Relaxed structures: Y2FeAlO6

In Y2FeAlO6, every Fe atom was replaced by Sc, Ti, Ru or Bi. Each began in the structure of Y2FeAlO6, and the atoms and the lattice relaxed within its symmetry.

Y2TiAlO6 (Fm-3m), spin-polarized, unstable to distortion according to a learned potential, relaxed in PBE (Quantum ESPRESSO):
{"group": "Fm-3m", "cell": {"a": 7.609}, "sites": [["Al", "4a", 0, 0, 0], ["O", "24e", 0, 0, 0.244], ["Ti", "4b", 0, 0, 0.5], ["Y", "8c", 0.25, 0.25, 0.25]]}

Y2ScAlO6 (Fm-3m), held on the lattice of Y2FeAlO6, relaxed in PBE (Quantum ESPRESSO):
{"group": "Fm-3m", "cell": {"a": 7.446}, "sites": [["Al", "4a", 0, 0, 0], ["O", "24e", 0, 0, 0.2397], ["Sc", "4b", 0, 0, 0.5], ["Y", "8c", 0.25, 0.25, 0.25]]}
